Relaxed structures: NbTi2Si2C5

One point defect at a time was put into NbTi2Si2C5: C vacancy (next to 3 Nb and 1 Si); C-on-Si antisite (site 1 of 2); Nb interstitial. The perfect cell has 30 atoms. Its lattice was held, and the atoms relaxed.

NbTi2Si2C5 (P3m1), relaxed in r2SCAN+SOC:
{"group": "P3m1", "cell": {"a": 3.239, "c": 13.462}, "sites": [["C", "1a", 0, 0, 0.0607], ["C", "1a", 0, 0, 0.448], ["C", "1b", "1/3", "2/3", 0.6584], ["C", "1c", "2/3", "1/3", 0.2384], ["C", "1c", "2/3", "1/3", 0.843], ["Nb", "1c", "2/3", "1/3", 0.0001], ["Si", "1a", 0, 0, 0.2038], ["Si", "1b", "1/3", "2/3", 0.7973], ["Ti", "1a", 0, 0, 0.6014], ["Ti", "1c", "2/3", "1/3", 0.399]]}

A neutral C vacancy (next to 3 Nb and 1 Si) in NbTi2Si2C5 (P3m1), 30-atom cell, relaxed in r2SCAN:
{"group": "P31m", "cell": {"a": 5.611, "c": 13.461}, "sites": [["C", "1a", 0, 0, 0.4497], ["C", "2b", "1/3", "2/3", 0.0544], ["C", "2b", "1/3", "2/3", 0.4455], ["C", "3c", 0, 0.3328, 0.8487], ["C", "3c", 0, 0.3332, 0.2314], ["C", "3c", 0, 0.6644, 0.662], ["Nb", "3c", 0, 0.3046, 0.0083], ["Si", "1a", 0, 0, 0.1927], ["Si", "2b", "1/3", "2/3", 0.1957], ["Si", "3c", 0, 0.6668, 0.804], ["Ti", "1a", 0, 0, 0.6043], ["Ti", "2b", "1/3", "2/3", 0.6023], ["Ti", "3c", 0, 0.3312, 0.3944]]}

A neutral C vacancy (next to 3 Nb and 1 Si) in NbTi2Si2C5 (P3m1), 30-atom cell, relaxed in PBEsol:
{"group": "P31m", "cell": {"a": 5.583, "c": 13.4}, "sites": [["C", "1a", 0, 0, 0.5505], ["C", "2b", "1/3", "2/3", 0.5552], ["C", "2b", "1/3", "2/3", 0.9463], ["C", "3c", 0, 0.3326, 0.7691], ["C", "3c", 0, 0.3326, 0.1503], ["C", "3c", 0, 0.6641, 0.3381], ["Nb", "3c", 0, 0.3042, 0.9911], ["Si", "1a", 0, 0, 0.8076], ["Si", "2b", "1/3", "2/3", 0.8036], ["Si", "3c", 0, 0.6666, 0.1953], ["Ti", "1a", 0, 0, 0.3962], ["Ti", "2b", "1/3", "2/3", 0.3987], ["Ti", "3c", 0, 0.3309, 0.6058]]}

A neutral C vacancy (next to 3 Nb and 1 Si) in NbTi2Si2C5 (P3m1), 30-atom cell, relaxed in r2SCAN+SOC:
{"group": "P31m", "cell": {"a": 5.61, "c": 13.462}, "sites": [["C", "1a", 0, 0, 0.4496], ["C", "2b", "1/3", "2/3", 0.0545], ["C", "2b", "1/3", "2/3", 0.4455], ["C", "3c", 0, 0.3328, 0.8486], ["C", "3c", 0, 0.3332, 0.2314], ["C", "3c", 0, 0.6644, 0.662], ["Nb", "3c", 0, 0.3046, 0.0083], ["Si", "1a", 0, 0, 0.1927], ["Si", "2b", "1/3", "2/3", 0.1957], ["Si", "3c", 0, 0.6668, 0.804], ["Ti", "1a", 0, 0, 0.6043], ["Ti", "2b", "1/3", "2/3", 0.6023], ["Ti", "3c", 0, 0.3313, 0.3944]]}

A neutral C-on-Si antisite (site 1 of 2) in NbTi2Si2C5 (P3m1), 30-atom cell, relaxed in r2SCAN:
{"group": "P31m", "cell": {"a": 5.611, "c": 13.461}, "sites": [["C", "1a", 0, 0, 0.0877], ["C", "1a", 0, 0, 0.1988], ["C", "1a", 0, 0, 0.4525], ["C", "2b", "1/3", "2/3", 0.0558], ["C", "2b", "1/3", "2/3", 0.4435], ["C", "3c", 0, 0.2981, 0.2345], ["C", "3c", 0, 0.3323, 0.8448], ["C", "3c", 0, 0.6625, 0.6589], ["Nb", "3c", 0, 0.3132, 0.0044], ["Si", "2b", "1/3", "2/3", 0.1985], ["Si", "3c", 0, 0.6671, 0.7995], ["Ti", "1a", 0, 0, 0.6041], ["Ti", "2b", "1/3", "2/3", 0.5995], ["Ti", "3c", 0, 0.3278, 0.3953]]}

A neutral C-on-Si antisite (site 1 of 2) in NbTi2Si2C5 (P3m1), 30-atom cell, relaxed in PBEsol:
{"group": "P31m", "cell": {"a": 5.583, "c": 13.4}, "sites": [["C", "1a", 0, 0, 0.5474], ["C", "1a", 0, 0, 0.8006], ["C", "1a", 0, 0, 0.9124], ["C", "2b", "1/3", "2/3", 0.5575], ["C", "2b", "1/3", "2/3", 0.9433], ["C", "3c", 0, 0.293, 0.7659], ["C", "3c", 0, 0.3323, 0.1547], ["C", "3c", 0, 0.6618, 0.3415], ["Nb", "3c", 0, 0.3147, 0.9959], ["Si", "2b", "1/3", "2/3", 0.7996], ["Si", "3c", 0, 0.6668, 0.2002], ["Ti", "1a", 0, 0, 0.3963], ["Ti", "2b", "1/3", "2/3", 0.4018], ["Ti", "3c", 0, 0.3273, 0.6048]]}

A neutral C-on-Si antisite (site 1 of 2) in NbTi2Si2C5 (P3m1), 30-atom cell, relaxed in r2SCAN+SOC:
{"group": "P31m", "cell": {"a": 5.61, "c": 13.462}, "sites": [["C", "1a", 0, 0, 0.0878], ["C", "1a", 0, 0, 0.1988], ["C", "1a", 0, 0, 0.4525], ["C", "2b", "1/3", "2/3", 0.0558], ["C", "2b", "1/3", "2/3", 0.4436], ["C", "3c", 0, 0.2981, 0.2345], ["C", "3c", 0, 0.3323, 0.8448], ["C", "3c", 0, 0.6625, 0.6589], ["Nb", "3c", 0, 0.3131, 0.0044], ["Si", "2b", "1/3", "2/3", 0.1985], ["Si", "3c", 0, 0.6671, 0.7995], ["Ti", "1a", 0, 0, 0.6041], ["Ti", "2b", "1/3", "2/3", 0.5995], ["Ti", "3c", 0, 0.3278, 0.3952]]}

A neutral Nb interstitial in NbTi2Si2C5 (P3m1), 30-atom cell, relaxed in r2SCAN:
31
Lattice="-4.8596 2.8057 0 0 5.6114 0 0 0 -13.4615" pbc="T T T"
Nb -4.364 5.004 -13.077
Nb -0.979 5.435 -13.071
Nb -2.334 2.44 -13.041
C -2.589 4.352 -11.452
C -0.973 1.537 -11.415
C -4.197 7.144 -11.434
Si -4.171 3.407 -10.699
Si -0.933 3.458 -10.7
Si -2.61 6.225 -10.695
C -4.119 3.573 -8.883
C -0.884 3.564 -8.886
C -2.498 6.372 -8.889
Ti -0.899 5.422 -7.956
Ti -2.509 2.605 -7.942
Ti -4.146 5.45 -7.896
C -0.832 1.82 -6.431
C -2.41 4.665 -6.429
C -4.032 7.394 -6.432
Ti -4.063 3.586 -5.511
Ti -2.332 6.503 -5.432
Ti -0.909 3.829 -5.296
C -0.633 5.743 -4.092
C -2.443 3.295 -3.76
C -4.143 5.622 -3.211
Si -4.116 3.707 -2.951
Si -1.241 2.45 -2.647
Nb -1.855 5.288 -2.489
Si -4.134 6.757 -1.619
C -4.364 3.052 -1.225
C -1.02 3.413 -0.999
C -2.638 6.241 -0.672

A neutral Nb interstitial in NbTi2Si2C5 (P3m1), 30-atom cell, relaxed in PBEsol:
31
Lattice="-4.8354 2.7917 0 0 5.5834 0 0 0 -13.3998" pbc="T T T"
Nb -2.375 2.46 -12.97
Nb -4.271 4.958 -13.036
Nb -1.02 5.361 -13.01
C -0.943 1.537 -11.405
C -2.575 4.327 -11.425
C -4.165 7.108 -11.403
Si -0.913 3.43 -10.656
Si -2.588 6.196 -10.654
Si -4.151 3.386 -10.647
C -4.089 3.578 -8.831
C -0.869 3.569 -8.839
C -2.47 6.366 -8.845
Ti -2.484 2.614 -7.873
Ti -0.883 5.414 -7.89
Ti -4.111 5.441 -7.83
C -0.836 1.819 -6.408
C -2.409 4.641 -6.412
C -4.022 7.36 -6.411
Ti -4.051 3.582 -5.464
Ti -2.341 6.473 -5.385
Ti -0.905 3.796 -5.27
C -0.656 5.7 -4.069
C -2.453 3.236 -3.758
C -4.119 5.583 -3.248
Si -4.117 3.658 -2.916
Si -1.239 2.411 -2.635
Nb -1.899 5.213 -2.496
Si -4.113 6.751 -1.636
C -4.293 3.081 -1.131
C -1.008 3.395 -0.993
C -2.609 6.212 -0.701

A neutral Nb interstitial in NbTi2Si2C5 (P3m1), 30-atom cell, relaxed in r2SCAN+SOC:
31
Lattice="-4.8585 2.805 0 0 5.6101 0 0 0 -13.4622" pbc="T T T"
Nb -4.36 5.012 -13.074
Nb -0.975 5.433 -13.072
Nb -2.338 2.438 -13.04
C -2.586 4.35 -11.451
C -0.973 1.534 -11.415
C -4.194 7.14 -11.433
Si -4.169 3.407 -10.7
Si -0.933 3.457 -10.7
Si -2.607 6.222 -10.694
C -4.119 3.572 -8.884
C -0.885 3.563 -8.887
C -2.499 6.371 -8.889
Ti -0.9 5.42 -7.956
Ti -2.51 2.604 -7.942
Ti -4.146 5.448 -7.896
C -0.834 1.821 -6.431
C -2.411 4.664 -6.43
C -4.033 7.393 -6.432
Ti -4.063 3.588 -5.511
Ti -2.333 6.503 -5.432
Ti -0.909 3.827 -5.298
C -0.635 5.743 -4.092
C -2.443 3.292 -3.761
C -4.144 5.619 -3.214
Si -4.116 3.705 -2.951
Si -1.239 2.451 -2.649
Nb -1.852 5.282 -2.489
Si -4.132 6.755 -1.621
C -4.364 3.05 -1.227
C -1.021 3.413 -1.001
C -2.635 6.239 -0.674
